Relaxed structures: CaAgGe

The amount of In in CaAgGe was varied, by putting it in place of one Ag atom in cells of 27 and 18 atoms. In each cell the atoms and the lattice relaxed.

In substituting for Ag in CaAgGe (P-62m), 11.1% In, relaxed in r2SCAN (VASP):
27
Lattice="7.1105 -0.0185 4.4411 -3.5712 6.1856 4.441 -3.5393 -6.1671 4.4411" pbc="T T T"
Ge 0.022 -0.037 2.26
Ge 0 -4.117 4.437
Ge 3.565 -2.058 4.437
Ge -3.542 -2.016 4.443
Ag -0.857 1.484 4.433
Ge -3.547 2.052 4.444
Ge 3.517 2.059 4.443
Ge -0.004 4.098 4.444
Ag -0.858 -1.5 4.465
Ag 1.728 -0.007 4.465
Ca 1.503 -2.603 6.628
Ca -2.021 -3.525 6.674
Ca -3.055 0.01 6.668
Ge -0.015 0.026 6.665
Ca 4.064 -0.012 6.674
Ca 1.519 2.651 6.668
Ca -2.035 3.525 6.658
In 2.717 -4.707 8.883
Ag -0.861 -1.477 8.85
Ag -5.363 -0.016 8.884
Ag 1.71 0.007 8.85
Ag -0.868 1.504 8.893
Ag 2.696 4.637 8.884
Ca 1.509 -2.614 11.139
Ca -3.057 0.005 11.083
Ge 0.011 -0.019 11.069
Ca 1.524 2.65 11.083

In substituting for Ag in CaAgGe (P-62m), 11.1% In, relaxed in PBEsol (VASP):
27
Lattice="7.0255 -0.0218 4.3983 -3.5321 6.1178 4.3991 -3.4939 -6.0951 4.3983" pbc="T T T"
Ge 0.03 -0.052 2.252
Ge -0.001 -4.071 4.395
Ge -3.494 -1.972 4.398
Ge 3.526 -2.034 4.395
Ag -0.844 -1.482 4.425
Ag 1.705 -0.01 4.425
Ag -0.846 1.466 4.389
Ge -3.504 2.031 4.403
Ge 3.455 2.04 4.398
Ge -0.006 4.05 4.403
Ca -2.005 -3.488 6.603
Ca 1.484 -2.571 6.567
Ca -3.019 0.014 6.609
Ge -0.018 0.03 6.603
Ca 4.024 -0.008 6.603
Ca 1.497 2.622 6.609
Ca -2.01 3.481 6.596
In 2.688 -4.656 8.794
Ag -0.853 -1.46 8.763
Ag -5.307 -0.014 8.8
Ag 1.691 0.009 8.763
Ag -0.859 1.488 8.813
Ag 2.665 4.589 8.8
Ge 0.018 -0.031 10.947
Ca 1.495 -2.589 11.027
Ca -3.019 0.01 10.979
Ca 1.501 2.619 10.979

In substituting for Ag in CaAgGe (P-62m), 16.7% In, relaxed in r2SCAN (VASP):
{"group": "Amm2", "cell": {"a": 8.902, "b": 12.274, "c": 7.179}, "sites": [["Ag", "2b", 0.5, 0, 0.7571], ["Ag", "4d", 0, 0.1213, 0.1298], ["Ag", "4e", 0.5, 0.1221, 0.1174], ["Ca", "4c", 0.2508, 0, 0.4227], ["Ca", "8f", 0.2533, 0.2147, 0.7848], ["Ge", "4c", 0.2517, 0, 0.0042], ["Ge", "4d", 0, 0.1713, 0.5004], ["Ge", "4e", 0.5, 0.1645, 0.4971], ["In", "2a", 0, 0, 0.7603]]}

In substituting for Ag in CaAgGe (P-62m), 16.7% In, relaxed in PBEsol (VASP):
{"group": "Amm2", "cell": {"a": 8.828, "b": 12.119, "c": 7.098}, "sites": [["Ag", "2b", 0.5, 0, 0.7574], ["Ag", "4d", 0, 0.1205, 0.1287], ["Ag", "4e", 0.5, 0.1221, 0.1182], ["Ca", "4c", 0.2502, 0, 0.4236], ["Ca", "8f", 0.2534, 0.2144, 0.7844], ["Ge", "4c", 0.2543, 0, 0.0058], ["Ge", "4d", 0, 0.1724, 0.4984], ["Ge", "4e", 0.5, 0.1647, 0.4971], ["In", "2a", 0, 0, 0.7613]]}
